Crystal record: K2MgZn2Se4 (C2/m)

This crystal was built from Rb2MgZn2Se4 (C2/m) by replacing Rb by K.

The geometry is from r2SCAN (our DFT code, 500 eV cutoff) under symmetry constraints. Single-point runs followed with the hybrid HSE06 (our DFT code). Values from PBEsol (our DFT code) and the machine-learned potential SevenNet-l3i5 follow a separate relaxation.

Computing times, on virtual CPUs of a shared AMD EPYC server
Method | k-points | One run
r2SCAN (our DFT code) | 6×3×6 | 59 s on 1 CPU
PBEsol (our DFT code) | 6×3×6 | 40 s on 1 CPU
r2SCAN+D4 (our DFT code) | 6×3×6 | 33 s on 1 CPU
r2SCAN-L (VASP) | 6×3×6 | not given
HSE06 (our DFT code) | 4×2×4 | 42 s on 2 CPUs
SevenNet-l3i5 | n/a | under 1 s on 1 CPU
One run is the wall time to compute the 9-atom cell from scratch, at fixed geometry with those k-points, plus any analysis of its bands, orbitals and charges, which differs between methods.

The crystal is monoclinic (C2/m). Its primitive cell in fractional coordinates:
a, b, c = 3.984, 7.71, 8.032 Å; α, β, γ = 108.07°, 104.36°, 90°
Mg 0 0 0
Zn 0.3283 0.0187 0.6566
Zn 0.6717 0.9813 0.3434
Se 0.2086 0.1849 0.4173
Se 0.7914 0.8151 0.5827
Se 0.4806 0.2243 0.9612
Se 0.5194 0.7757 0.0388
K 0.1233 0.5429 0.2466
K 0.8767 0.4571 0.7534

Property | Method and value
Band gap (eV) | r2SCAN gives 2.51, HSE06 gives 2.90, PBEsol gives 1.87
Formation energy (eV/atom) | r2SCAN gives −1.200, PBEsol gives −1.005, SevenNet-l3i5 gives −1.031
Volume per atom (Å³) | r2SCAN gives 25.16, PBEsol gives 24.48, SevenNet-l3i5 gives 26.06
Mean static permittivity | PBEsol gives 14.5
Bulk modulus (GPa) | PBEsol gives 31, SevenNet-l3i5 gives 26
Harmonic-mean electron mass (m_e) | r2SCAN gives 0.227, PBEsol gives 0.190
Long-wavelength refractive index | r2SCAN gives 2.18, PBEsol gives 2.33

In r2SCAN the gap is indirect; the valence edge is mainly Se p.

At 0 K, r2SCAN finds no imaginary vibration at the zone centre.